Relaxed structures: Pt4SSe5Te2

One point defect at a time was put into Pt4SSe5Te2: Te vacancy (site 2 of 2); S-on-Pt antisite (next to 4 Se and 2 Te); Pt vacancy (next to 1 S, 3 Se and 2 Te). The perfect cell has 24 atoms. Its lattice was held, and the atoms relaxed.

Pt4SSe5Te2 (Pm), relaxed in r2SCAN+D3(BJ) (VASP):
{"group": "Pm", "cell": {"a": 6.569, "b": 3.788, "c": 10.334, "beta": 90.48}, "sites": [["Pt", "1a", 0.003, 0, 0.5066], ["Pt", "1a", 0.9937, 0, 0.9987], ["Pt", "1b", 0.5016, 0.5, 0.0002], ["Pt", "1b", 0.5024, 0.5, 0.5065], ["S", "1b", 0.1721, 0.5, 0.6125], ["Se", "1a", 0.6656, 0, 0.1308], ["Se", "1a", 0.6681, 0, 0.6371], ["Se", "1b", 0.1656, 0.5, 0.1182], ["Se", "1b", 0.8279, 0.5, 0.8775], ["Se", "1b", 0.8322, 0.5, 0.3891], ["Te", "1a", 0.3312, 0, 0.8592], ["Te", "1a", 0.3366, 0, 0.3635]]}

Pt4SSe5Te2 (Pm), relaxed in rev-vdW-DF2 (VASP):
{"group": "Pm", "cell": {"a": 6.64, "b": 3.834, "c": 10.08, "beta": 90.84}, "sites": [["Pt", "1a", 0.0033, 0, 0.5065], ["Pt", "1a", 0.9933, 0, 0.9987], ["Pt", "1b", 0.5015, 0.5, 0.0011], ["Pt", "1b", 0.5024, 0.5, 0.5067], ["S", "1b", 0.1732, 0.5, 0.6153], ["Se", "1a", 0.6671, 0, 0.1348], ["Se", "1a", 0.6698, 0, 0.6402], ["Se", "1b", 0.166, 0.5, 0.1218], ["Se", "1b", 0.8262, 0.5, 0.8741], ["Se", "1b", 0.8312, 0.5, 0.3855], ["Te", "1a", 0.3302, 0, 0.8558], ["Te", "1a", 0.3358, 0, 0.3596]]}

A neutral Te vacancy (site 2 of 2) in Pt4SSe5Te2 (Pm), 24-atom cell, relaxed in r2SCAN+D3(BJ) (VASP):
23
Lattice="-6.5693 -3.7883 0.0268 6.5693 -3.7883 -0.0268 -0.0442 3.7883 10.3343" pbc="T T T"
Pt -6.547 -3.788 0.037
Se 1.118 -5.669 1.239
Se 1.118 -1.907 1.239
Te 4.342 -3.788 1.411
Se 2.199 0 3.734
Se 2.17 -3.788 3.777
S -1.139 -1.911 4.017
S 5.43 -1.877 3.99
Pt -0.028 -3.788 5.139
Pt -3.307 -1.895 5.13
Pt 3.262 -1.893 5.103
Pt -0.018 0 5.095
Se 1.092 -1.873 6.327
Se -5.478 -1.915 6.354
Te -2.259 -3.788 6.611
Te -2.205 0 6.586
Se 2.174 0 8.917
Se -4.406 0 9.032
Se -1.158 -1.865 9.155
Se -1.158 1.865 9.155
Pt 3.194 -1.892 10.257
Pt 0.013 0 10.289
Pt 3.194 1.892 10.257

A neutral Te vacancy (site 2 of 2) in Pt4SSe5Te2 (Pm), 24-atom cell, relaxed in rev-vdW-DF2 (VASP):
23
Lattice="-6.6398 -3.8339 0.0467 6.6398 -3.8339 -0.0467 -0.0769 3.8339 10.0799" pbc="T T T"
Pt -6.613 -3.834 0.066
Se 1.137 -5.737 1.247
Se 1.137 -1.931 1.247
Te 4.39 -3.834 1.401
Se 2.176 -3.834 3.639
Se 2.196 0 3.593
S 5.47 -1.906 3.841
S -1.17 -1.928 3.888
Pt -0.048 -3.834 5
Pt -3.358 -1.919 5.001
Pt 3.282 -1.915 4.955
Pt -0.035 0 4.966
Se -5.548 -1.94 6.241
Se 1.092 -1.894 6.194
Te -2.297 -3.834 6.481
Te -2.247 0 6.461
Se 2.159 0 8.659
Se -4.487 0 8.798
Se -1.204 -1.884 8.915
Se -1.204 1.884 8.915
Pt 3.201 -1.924 10.005
Pt -3.439 -1.91 10.052
Pt -0.025 0 10.051

A neutral S-on-Pt antisite (next to 4 Se and 2 Te) in Pt4SSe5Te2 (Pm), 24-atom cell, relaxed in r2SCAN+D3(BJ) (VASP):
24
Lattice="-6.5693 -3.7883 0.0268 6.5693 -3.7883 -0.0268 -0.0442 3.7883 10.3343" pbc="T T T"
S -3.276 -1.894 0.04
Se 1.094 -5.682 1.303
Se 1.134 -1.894 1.252
Te -2.149 -3.819 1.503
Te 4.42 -3.757 1.476
Se 2.148 -3.784 3.766
Se 2.148 -0.004 3.766
S -1.152 -1.894 4.024
S 5.414 -1.894 3.99
Pt -0.047 -3.777 5.115
Pt -3.324 -1.894 5.122
Pt 3.231 -1.894 5.111
Pt -0.047 -0.011 5.115
Se 1.067 -1.894 6.332
Se -5.503 -1.894 6.352
Te -2.243 -3.787 6.599
Te -2.243 -0.002 6.599
Se -4.458 -0.094 8.919
Se 2.111 0.094 8.892
Se -1.034 1.894 9.032
Se -1.116 -1.894 9.092
Pt -3.339 -1.894 10.321
Pt 0.01 0.006 10.327
Pt -6.56 -0.006 10.353

A neutral S-on-Pt antisite (next to 4 Se and 2 Te) in Pt4SSe5Te2 (Pm), 24-atom cell, relaxed in rev-vdW-DF2 (VASP):
24
Lattice="-6.6398 -3.8339 0.0467 6.6398 -3.8339 -0.0467 -0.0769 3.8339 10.0799" pbc="T T T"
S -3.307 -1.917 0.054
Se 1.095 -5.751 1.312
Se 1.151 -1.917 1.26
Te -2.163 -3.879 1.512
Te 4.477 -3.789 1.465
Se 2.148 -3.832 3.631
Se 2.148 -0.001 3.631
S 5.457 -1.917 3.84
S -1.185 -1.917 3.891
Pt -0.065 -3.818 4.984
Pt -3.372 -1.917 4.999
Pt 3.249 -1.917 4.967
Pt -0.065 -0.015 4.984
Se 1.066 -1.917 6.206
Se -5.576 -1.917 6.253
Te -2.28 -3.834 6.475
Te -2.28 0 6.475
Se 2.091 0.097 8.628
Se -4.548 -0.097 8.675
Se -1.161 -1.917 8.838
Se -1.07 1.917 8.779
Pt -3.408 -1.917 10.073
Pt -6.661 -0.005 10.123
Pt -0.021 0.005 10.076

A neutral Pt vacancy (next to 1 S, 3 Se and 2 Te) in Pt4SSe5Te2 (Pm), 24-atom cell, relaxed in r2SCAN+D3(BJ) (VASP):
23
Lattice="-6.5693 -3.7883 0.0268 6.5693 -3.7883 -0.0268 -0.0442 3.7883 10.3343" pbc="T T T"
Pt -3.276 -5.682 0.021
Pt 3.254 -5.682 0.016
Pt -6.529 -3.796 0.039
Pt 0.04 -3.781 0.012
Se 1.088 -5.682 1.288
Se 1.138 -1.894 1.279
Te 4.391 -3.804 1.449
Te -2.178 -3.773 1.476
S -0.697 -1.894 3.73
Se 2.314 -4.023 4.026
S 5.441 -1.894 3.976
Se -4.255 -3.553 4.053
Pt -0.034 -3.787 5.108
Pt 3.244 -1.894 5.065
Pt -0.034 -0.002 5.108
Te -2.433 -3.509 6.237
Te -2.433 -0.279 6.237
Se 1.078 -1.894 6.323
Se 0.681 1.894 6.607
Se -4.394 -0.008 9.023
Se 2.175 0.008 8.996
Se -1.11 -1.894 9.096
Se -1.158 1.894 9.092

A neutral Pt vacancy (next to 1 S, 3 Se and 2 Te) in Pt4SSe5Te2 (Pm), 24-atom cell, relaxed in rev-vdW-DF2 (VASP):
23
Lattice="-6.6398 -3.8339 0.0467 6.6398 -3.8339 -0.0467 -0.0769 3.8339 10.0799" pbc="T T T"
Pt 3.276 -5.751 -0.02
Pt 0.031 -3.831 0.014
Pt 3.316 -1.917 -0.014
Pt -6.609 -3.837 0.061
Se 1.095 -5.751 1.297
Se 1.129 -1.917 1.307
Te 4.414 -3.854 1.434
Te -2.226 -3.814 1.481
S -0.755 -1.917 3.63
Se 2.292 -4.018 3.823
S 5.482 -1.917 3.836
Se -4.348 -3.65 3.869
Pt 3.277 -1.917 4.936
Pt -0.039 -3.83 4.977
Pt -0.039 -0.004 4.977
Te -2.424 -3.596 6.21
Se 1.09 -1.917 6.194
Te -2.424 -0.238 6.21
Se 0.749 1.917 6.436
Se 2.156 0.013 8.728
Se -1.158 -1.917 8.839
Se -4.483 -0.013 8.775
Se -1.197 1.917 8.802
